Relaxed structures: TaNbN

In TaNbN, one N atom in 9 (site 1 of 2) was replaced by C, O or As. All runs used one cell of 27 atoms, in which the atoms and the lattice relaxed.

C substituting for N (site 1 of 2) in TaNbN (P31m), 1 in 9, relaxed in r2SCAN (VASP):
{"group": "R3", "cell": {"a": 9.201, "c": 14.854}, "sites": [["C", "3a", 0, 0, 0.8334], ["N", "3a", 0, 0, 0.1676], ["N", "3a", 0, 0, 0.5008], ["N", "9b", 0.0005, 0.3338, 0.9996], ["N", "9b", 0.001, 0.6676, 0.1675], ["Nb", "9b", 0.1089, 0.8864, 0.7485], ["Nb", "9b", 0.1102, 0.222, 0.0825], ["Nb", "9b", 0.1106, 0.8887, 0.4155], ["Ta", "9b", 0.2204, 0.7758, 0.5842], ["Ta", "9b", 0.2214, 0.4446, 0.2506], ["Ta", "9b", 0.2219, 0.7774, 0.9176]]}

C substituting for N (site 1 of 2) in TaNbN (P31m), 1 in 9, relaxed in PBEsol (VASP):
{"group": "R3", "cell": {"a": 9.14, "c": 14.773}, "sites": [["C", "3a", 0, 0, 0.8331], ["N", "3a", 0, 0, 0.1672], ["N", "3a", 0, 0, 0.5004], ["N", "9b", 0.0005, 0.3338, 0.9999], ["N", "9b", 0.0008, 0.6675, 0.1672], ["Nb", "9b", 0.1094, 0.8866, 0.7488], ["Nb", "9b", 0.1102, 0.2221, 0.0828], ["Nb", "9b", 0.1107, 0.8887, 0.4158], ["Ta", "9b", 0.2206, 0.7762, 0.5841], ["Ta", "9b", 0.2214, 0.4445, 0.2504], ["Ta", "9b", 0.222, 0.7774, 0.9174]]}

O substituting for N (site 1 of 2) in TaNbN (P31m), 1 in 9, relaxed in r2SCAN (VASP):
{"group": "R3", "cell": {"a": 9.173, "c": 14.918}, "sites": [["N", "3a", 0, 0, 0.1676], ["N", "3a", 0, 0, 0.5007], ["N", "9b", 0.0005, 0.3338, 0.9996], ["N", "9b", 0.0006, 0.6667, 0.5008], ["Nb", "9b", 0.1069, 0.5516, 0.4151], ["Nb", "9b", 0.1107, 0.5556, 0.7493], ["Nb", "9b", 0.1107, 0.5552, 0.0823], ["O", "3a", 0, 0, 0.834], ["Ta", "9b", 0.2188, 0.4402, 0.5846], ["Ta", "9b", 0.2218, 0.7777, 0.2503], ["Ta", "9b", 0.2218, 0.4441, 0.9172]]}

O substituting for N (site 1 of 2) in TaNbN (P31m), 1 in 9, relaxed in PBEsol (VASP):
{"group": "R3", "cell": {"a": 9.115, "c": 14.83}, "sites": [["N", "3a", 0, 0, 0.1672], ["N", "3a", 0, 0, 0.5003], ["N", "9b", 0, 0.6671, 0.8337], ["N", "9b", 0.0005, 0.3338, 0.9999], ["Nb", "9b", 0.1073, 0.552, 0.4154], ["Nb", "9b", 0.1107, 0.5551, 0.0826], ["Nb", "9b", 0.1107, 0.5555, 0.7495], ["O", "3a", 0, 0, 0.8338], ["Ta", "9b", 0.2191, 0.4405, 0.5845], ["Ta", "9b", 0.2217, 0.444, 0.917], ["Ta", "9b", 0.2219, 0.7778, 0.2502]]}

As substituting for N (site 1 of 2) in TaNbN (P31m), 1 in 9, relaxed in r2SCAN (VASP):
{"group": "R3", "cell": {"a": 9.349, "c": 15.02}, "sites": [["As", "3a", 0, 0, 0.1649], ["N", "3a", 0, 0, 0.5021], ["N", "3a", 0, 0, 0.8334], ["N", "9b", 0.0004, 0.661, 0.168], ["N", "9b", 0.0029, 0.3362, 0.3327], ["Nb", "9b", 0.0888, 0.5551, 0.7427], ["Nb", "9b", 0.1062, 0.223, 0.4186], ["Nb", "9b", 0.1092, 0.8889, 0.7478], ["Ta", "9b", 0.2015, 0.7774, 0.9234], ["Ta", "9b", 0.2166, 0.4435, 0.5812], ["Ta", "9b", 0.2201, 0.1108, 0.5856]]}

As substituting for N (site 1 of 2) in TaNbN (P31m), 1 in 9, relaxed in PBEsol (VASP):
{"group": "R3", "cell": {"a": 9.285, "c": 14.941}, "sites": [["As", "3a", 0, 0, 0.8311], ["N", "3a", 0, 0, 0.1684], ["N", "3a", 0, 0, 0.4998], ["N", "9b", 0.0003, 0.6609, 0.8342], ["N", "9b", 0.0036, 0.3367, 0.9996], ["Nb", "9b", 0.0878, 0.5531, 0.4099], ["Nb", "9b", 0.1066, 0.2229, 0.0852], ["Nb", "9b", 0.1093, 0.8886, 0.4151], ["Ta", "9b", 0.2029, 0.7792, 0.5896], ["Ta", "9b", 0.2172, 0.4437, 0.2481], ["Ta", "9b", 0.2206, 0.1113, 0.2518]]}
